Relaxed structures: Ba5V5O14

In Ba5V5O14, one V atom in 5 (site 2 of 3) was replaced by Zr, Mo or Ta. All runs used one cell of 24 atoms, in which the atoms and the lattice relaxed.

Ba5V5O14 (P-3m1), spin-polarized, relaxed in r2SCAN+rVV10:
{"group": "P-3m1", "cell": {"a": 5.741, "c": 11.998}, "sites": [["Ba", "1a", 0, 0, 0], ["Ba", "2d", "1/3", "2/3", 0.2361], ["Ba", "2d", "1/3", "2/3", 0.5723], ["O", "2d", "1/3", "2/3", 0.0094], ["O", "6i", 0.1522, 0.3044, 0.3964], ["O", "6i", 0.1683, 0.3366, 0.8133], ["V", "1b", 0, 0, 0.5], ["V", "2c", 0, 0, 0.2877], ["V", "2d", "1/3", "2/3", 0.8681]]}

Zr substituting for V (site 2 of 3) in Ba5V5O14 (P-3m1), 1 in 5, spin-polarized, relaxed in r2SCAN (doubtful):
24
Lattice="5.8613 0 0 -2.9306 5.076 0 0 0 12.0765" pbc="T T T"
O 0 3.384 0.068
V 2.931 1.692 1.488
O 1.469 0.848 2.259
O 4.392 0.848 2.259
O 2.931 3.38 2.259
Ba 0 3.384 2.799
Zr 0 0 3.501
O 0 1.578 4.866
O -1.564 4.287 4.866
O 1.564 4.287 4.866
Ba 2.931 1.692 5.223
V 0 0 6.184
Ba 0 3.384 6.929
O 1.35 0.779 7.282
O 4.511 0.779 7.282
O 2.931 3.517 7.282
V 0 0 8.601
Ba 2.931 1.692 9.229
O 0 1.735 9.802
O -1.428 4.208 9.802
O 1.428 4.208 9.802
V 0 3.384 10.45
O 2.931 1.692 11.842
Ba 0 0 12.014

Zr substituting for V (site 2 of 3) in Ba5V5O14 (P-3m1), 1 in 5, spin-polarized, relaxed in PBEsol (doubtful):
24
Lattice="5.7976 0 0 -2.8988 5.0209 0 0 0 11.9642" pbc="T T T"
O 0 3.347 0.081
V 2.899 1.674 1.476
O 1.461 0.844 2.222
O 4.336 0.844 2.222
O 2.899 3.333 2.222
Ba 0 3.347 2.777
Zr 0 0 3.483
O 0 1.579 4.832
O -1.532 4.231 4.832
O 1.532 4.231 4.832
Ba 2.899 1.674 5.203
V 0 0 6.131
Ba 0 3.347 6.879
O 1.342 0.775 7.243
O 4.456 0.775 7.243
O 2.899 3.472 7.243
V 0 0 8.483
Ba 2.899 1.674 9.157
O 0 1.686 9.681
O -1.439 4.178 9.681
O 1.439 4.178 9.681
V 0 3.347 10.342
O 2.899 1.674 11.738
Ba 0 0 11.868

Zr substituting for V (site 2 of 3) in Ba5V5O14 (P-3m1), 1 in 5, spin-polarized, relaxed in r2SCAN+rVV10 (doubtful):
24
Lattice="5.807 0 0 -2.9035 5.029 0 0 0 12.1875" pbc="T T T"
O 0 3.353 0.072
V 2.904 1.676 1.473
O 1.455 0.84 2.241
O 4.352 0.84 2.241
O 2.904 3.348 2.241
Ba 0 3.353 2.818
Zr 0 0 3.491
O 0 1.558 4.869
O -1.554 4.25 4.869
O 1.554 4.25 4.869
Ba 2.904 1.676 5.306
V 0 0 6.217
Ba 0 3.353 7
O 1.327 0.766 7.41
O 4.48 0.766 7.41
O 2.904 3.497 7.41
V 0 0 8.703
Ba 2.904 1.676 9.327
O 0 1.703 9.913
O -1.428 4.177 9.913
O 1.428 4.177 9.913
V 0 3.353 10.565
O 2.904 1.676 11.943
Ba 0 0 12.126

Mo substituting for V (site 2 of 3) in Ba5V5O14 (P-3m1), 1 in 5, spin-polarized, relaxed in r2SCAN:
24
Lattice="5.8157 0 0 -2.9079 5.0366 0 0 0 11.9755" pbc="T T T"
O 0 3.358 0.105
V 2.908 1.679 1.568
O 1.473 0.85 2.249
O 4.343 0.85 2.249
O 2.908 3.336 2.249
Ba 0 3.358 2.788
Mo 0 0 3.516
O 0 1.588 4.785
O -1.533 4.243 4.785
O 1.533 4.243 4.785
Ba 2.908 1.679 5.171
V 0 0 5.965
Ba 0 3.358 6.899
O 1.318 0.761 7.195
O 4.498 0.761 7.195
O 2.908 3.515 7.195
V 0 0 8.522
Ba 2.908 1.679 9.138
O 0 1.707 9.721
O -1.429 4.183 9.721
O 1.429 4.183 9.721
V 0 3.358 10.379
O 2.908 1.679 11.842
Ba 0 0 11.95

Mo substituting for V (site 2 of 3) in Ba5V5O14 (P-3m1), 1 in 5, spin-polarized, relaxed in PBEsol (doubtful):
24
Lattice="5.7426 0 0 -2.8713 4.9733 0 0 0 11.8713" pbc="T T T"
O 0 3.316 0.108
V 2.871 1.658 1.553
O 1.445 0.834 2.264
O 4.298 0.834 2.264
O 2.871 3.305 2.264
Ba 0 3.316 2.764
Mo 0 0 3.446
O 0 1.576 4.748
O -1.507 4.185 4.748
O 1.507 4.185 4.748
Ba 2.871 1.658 5.098
V 0 0 5.895
Ba 0 3.316 6.822
O 1.302 0.752 7.152
O 4.441 0.752 7.152
O 2.871 3.47 7.152
V 0 0 8.443
Ba 2.871 1.658 9.069
O 0 1.663 9.616
O -1.431 4.142 9.616
O 1.431 4.142 9.616
V 0 3.316 10.278
O 2.871 1.658 11.722
Ba 0 0 11.851

Mo substituting for V (site 2 of 3) in Ba5V5O14 (P-3m1), 1 in 5, spin-polarized, relaxed in r2SCAN+rVV10:
24
Lattice="5.7854 0 0 -2.8927 5.0103 0 0 0 11.9419" pbc="T T T"
O 0 3.34 0.117
V 2.893 1.67 1.553
O 1.463 0.845 2.241
O 4.322 0.845 2.241
O 2.893 3.321 2.241
Ba 0 3.34 2.778
Mo 0 0 3.506
O 0 1.586 4.773
O -1.519 4.217 4.773
O 1.519 4.217 4.773
Ba 2.893 1.67 5.146
V 0 0 5.949
Ba 0 3.34 6.891
O 1.315 0.759 7.178
O 4.47 0.759 7.178
O 2.893 3.491 7.178
V 0 0 8.5
Ba 2.893 1.67 9.115
O 0 1.693 9.692
O -1.427 4.164 9.692
O 1.427 4.164 9.692
V 0 3.34 10.355
O 2.893 1.67 11.793
Ba 0 0 11.916

Ta substituting for V (site 2 of 3) in Ba5V5O14 (P-3m1), 1 in 5, spin-polarized, relaxed in r2SCAN:
24
Lattice="5.8324 0 0 -2.9162 5.051 0 0 0 12.0377" pbc="T T T"
O 0 3.367 0.088
V 2.916 1.684 1.529
O 1.419 0.819 2.362
O 4.414 0.819 2.362
O 2.916 3.413 2.362
Ba 0 3.367 2.742
Ta 0 0 3.517
O 0 1.563 4.772
O -1.563 4.27 4.772
O 1.563 4.27 4.772
Ba 2.916 1.684 5.179
V 0 0 6.135
Ba 0 3.367 6.93
O 1.347 0.778 7.238
O 4.485 0.778 7.238
O 2.916 3.495 7.238
V 0 0 8.538
Ba 2.916 1.684 9.217
O 0 1.711 9.753
O -1.435 4.196 9.753
O 1.435 4.196 9.753
V 0 3.367 10.418
O 2.916 1.684 11.838
Ba 0 0 11.96

Ta substituting for V (site 2 of 3) in Ba5V5O14 (P-3m1), 1 in 5, spin-polarized, relaxed in PBEsol:
24
Lattice="5.768 0 0 -2.884 4.9953 0 0 0 11.9505" pbc="T T T"
O 0 3.33 0.091
V 2.884 1.665 1.511
O 1.419 0.819 2.318
O 4.349 0.819 2.318
O 2.884 3.357 2.318
Ba 0 3.33 2.729
Ta 0 0 3.485
O 0 1.56 4.749
O -1.533 4.215 4.749
O 1.533 4.215 4.749
Ba 2.884 1.665 5.172
V 0 0 6.085
Ba 0 3.33 6.876
O 1.338 0.772 7.225
O 4.43 0.772 7.225
O 2.884 3.45 7.225
V 0 0 8.465
Ba 2.884 1.665 9.151
O 0 1.669 9.666
O -1.439 4.161 9.666
O 1.439 4.161 9.666
V 0 3.33 10.333
O 2.884 1.665 11.756
Ba 0 0 11.856

Ta substituting for V (site 2 of 3) in Ba5V5O14 (P-3m1), 1 in 5, spin-polarized, relaxed in r2SCAN+rVV10 (doubtful):
24
Lattice="5.7817 0 0 -2.8908 5.0071 0 0 0 12.1764" pbc="T T T"
O 0 3.338 0.094
V 2.891 1.669 1.505
O 1.406 0.812 2.342
O 4.376 0.812 2.342
O 2.891 3.383 2.342
Ba 0 3.338 2.763
Ta 0 0 3.493
O 0 1.528 4.777
O -1.568 4.243 4.777
O 1.568 4.243 4.777
Ba 2.891 1.669 5.28
V 0 0 6.204
Ba 0 3.338 7.039
O 1.335 0.771 7.386
O 4.446 0.771 7.386
O 2.891 3.465 7.386
V 0 0 8.687
Ba 2.891 1.669 9.331
O 0 1.684 9.893
O -1.432 4.165 9.893
O 1.432 4.165 9.893
V 0 3.338 10.563
O 2.891 1.669 11.958
Ba 0 0 12.096
